Crystal record: LaBiO2S (P3m1)

The starting structure is a calculated one from the Open Quantum Materials Database.

Method
PBEsol: plane-wave DFT (VASP), gave the structure
HSE06: hybrid DFT (VASP), at the PBEsol geometry

Computing times, on virtual CPUs of a shared Intel Xeon server
Method | k-points | One run
PBEsol (VASP) | 8×8×4 | not given
r2SCAN (VASP) | 8×8×4 | not given
TASK (GPAW) | 8×8×4 | 8.9 min on 2 CPUs
LC-ωPBE (VASP) | 4×4×2 | not given
HSE06 (VASP) | 4×4×2 | not given
RPA@r2SCAN (VASP) | n/a | not given
One run is the wall time to compute the 5-atom cell from scratch, at fixed geometry with those k-points, plus any analysis of its bands, orbitals and charges, which differs between methods. The RPA's time for a cell covers about twenty starts of its program, on the primitive cell and several k-meshes, which count as one run.

Spin-orbit coupling is left out of the properties listed below, though the crystal holds Bi. The formation energy's elemental references include the S8 molecule. For the thermal conductivity, force constants were fitted to randomly displaced supercells, with k-meshes of their own, for the phonons' Boltzmann equation with three-phonon, four-phonon and isotope scattering. The crystal is perfect, ordered and at its 0 K volume, and conduction and scattering by electrons are left out. With PBEsol, half of about 90 measured crystals came within a fifth and nine in ten within a factor of 1.7, not counting the softest and most anharmonic, for which no value is given. Heat that tunnels between modes is added, by Wigner's formula. Where vibrations are sensitive to thermal motion, as here, PBEsol has typically come out a sixth too low. A learned potential lacks long-range dipole forces, and is typically 10 to 25% from DFT.

Structure
The crystal is trigonal (P3m1). Its primitive cell in fractional coordinates:
a, b, c = 3.982, 3.982, 6.82 Å; α, β, γ = 90°, 90°, 120°
O 0 0 0.3508
O 0.3333 0.6667 0.0959
S 0.6667 0.3333 0.7187
La 0 0 0.0014
Bi 0.3333 0.6667 0.4443

Stability
At 0 K, PBEsol finds no imaginary vibration at the zone centre. The RPA's numerical error is about 5 meV per atom in a crystal with a clear gap and 15 in one without, or at times three times that, so it doesn't resolve smaller differences. In RPA@r2SCAN (VASP), at the PBEsol geometry and so with some strain energy, this crystal's formation energy from the elements is −2.206 eV/atom.

Properties
Property | PBEsol | HSE06
Band gap (eV) | 2.52 | 3.47
Formation energy (eV/atom) | −2.124 | n/a
Volume per atom (Å³) | 18.73 | n/a
Mean lattice thermal conductivity at 300 K (W/(m K)) | 2.83 | n/a

In PBEsol the gap is indirect; the valence edge is mainly O p, S p and Bi s. LC-ωPBE typically makes a semiconductor's gap 4.5 eV too wide. The hybrid LC-ωPBE in the program VASP disagrees on the band gap, giving 8.10 eV.